Crystal record: Nb4AgAu3In4 (Imm2)

Nb4AgAu3In4 was built from NbAuAl (P63/mmc) by replacing Al by In, then replacing 25% of the Au by Ag in an ordered pattern.

r2SCAN: meta-GGA DFT (our DFT code), gave the structure
HSE06: hybrid DFT (our DFT code), relaxed for itself
PBEsol: plane-wave DFT (our DFT code), relaxed for itself
PET-OMat-S: machine-learned potential, relaxed for itself

Computing times, on virtual CPUs of a shared AMD EPYC server
Method | k-points | One run
r2SCAN (our DFT code) | 8×8×8 | 3.6 min on 2 CPUs
r2SCAN (VASP) | 8×8×8 | not given
PBEsol (our DFT code) | 8×8×8 | 3.9 min on 1 CPU
HSE06 (our DFT code) | 8×8×8 | 2.8 min on 16 CPUs
PET-OMat-S | n/a | under 1 s on 1 CPU
One run is the wall time to compute the 12-atom cell from scratch, at fixed geometry with those k-points, plus any analysis of its bands, orbitals and charges, which differs between methods.

HSE06 tends to make a metal's bands too wide and its moments too large, so a GGA is often nearer to measurement. The density of states is a broadened average over interpolated bands, and can be 20% or more from the value at the Fermi level itself.

data_Nb4AgAu3In4
_symmetry_space_group_name_H-M 'Imm2'
_symmetry_Int_Tables_number 44
_cell_length_a 4.662
_cell_length_b 11.959
_cell_length_c 8.085
_cell_angle_alpha 90
_cell_angle_beta 90
_cell_angle_gamma 90
loop_
_atom_site_label
_atom_site_fract_x
_atom_site_fract_y
_atom_site_fract_z
In1 0 0.2498 0.3334
In2 0.5 0 0.1699
In3 0 0 0.6634
Nb1 0 0.1219 0.9977
Nb2 0 0.3763 0.0023
Ag1 0 0 0.3322
Au1 0 0.5 0.3347
Au2 0 0.2512 0.6665

At 0 K, PET-OMat-S finds no imaginary vibration in a supercell of 24 atoms.

Method | Formation energy (eV/atom) | Volume per atom (Å³) | Bulk modulus (GPa) | Density of states within 0.4 eV of E_F (states/eV per atom)
r2SCAN | 0.008 | 18.78 | n/a | 0.83
HSE06 | 0.026 | 18.73 | n/a | 0.59
PBEsol | 0.017 | 18.35 | n/a | 0.91
PET-OMat-S | 0.040 | 19.24 | 111 | n/a

It has no band gap in r2SCAN, and the states at the Fermi level are mainly Nb d. It has none in HSE06 either.